Ta2W3Ge5Si5 (Cm)

The starting structure is that of WSi2 (I4/mmm), with 1/2 of the Si replaced by Ge and 2/5 of the W replaced by Ta in one ordered arrangement.

Structure relaxed by PBEsol in a DFT program. Relaxed separately: the machine-learned potential PET-OMAD-S.

Computing times, on virtual CPUs of a shared Intel Xeon (Granite Rapids) server
Method | k-points | One run
PBEsol | 8×8×3 | 4.2 min on 2 CPUs
r2SCAN | 8×8×3 | 9.1 min on 1 CPU
PET-OMAD-S | n/a | under 1 s on 1 CPU
One run is the wall time to compute the 15-atom cell from scratch, at fixed geometry with those k-points, plus any analysis of its bands, orbitals and charges, which differs between methods.

The density of states is a broadened average over interpolated bands, and can be 20% or more from the value at the Fermi level itself. The k-mesh alone can make changes of about 3% in the density of states, so its trend here is hardly resolved.

Property | Method and value
Formation energy (eV/atom) | PBEsol gives −0.288, PET-OMAD-S gives −0.271
Volume per atom (Å³) | PBEsol gives 14.51, PET-OMAD-S gives 14.53
Bulk modulus (GPa) | PET-OMAD-S gives 185
Density of states within 0.4 eV of E_F (states/eV per atom) | PBEsol gives 0.25

It has no band gap in PBEsol, and the states at the Fermi level are mainly Ta d and W d.

At 0 K, PET-OMAD-S finds no imaginary vibration in a supercell of 60 atoms.

The crystal is monoclinic (Cm). Its primitive cell in fractional coordinates:
a, b, c = 4.668, 4.668, 12.263 Å; α, β, γ = 106.62°, 106.62°, 59.67°
Si 0.6641 0.6641 0.0027
Si 0.3385 0.3385 0.0051
Si 0.2657 0.2657 0.2019
Si 0.8618 0.8618 0.3991
Si 0.5355 0.5355 0.3969
Ge 0.933 0.933 0.2013
Ge 0.4638 0.4638 0.5966
Ge 0.1338 0.1338 0.5966
Ge 0.0661 0.0661 0.8008
Ge 0.7355 0.7355 0.8011
Ta 0.0028 0.0028 0.0031
Ta 0.4011 0.4011 0.8023
W 0.6005 0.6005 0.2019
W 0.2009 0.2009 0.3968
W 0.797 0.797 0.5939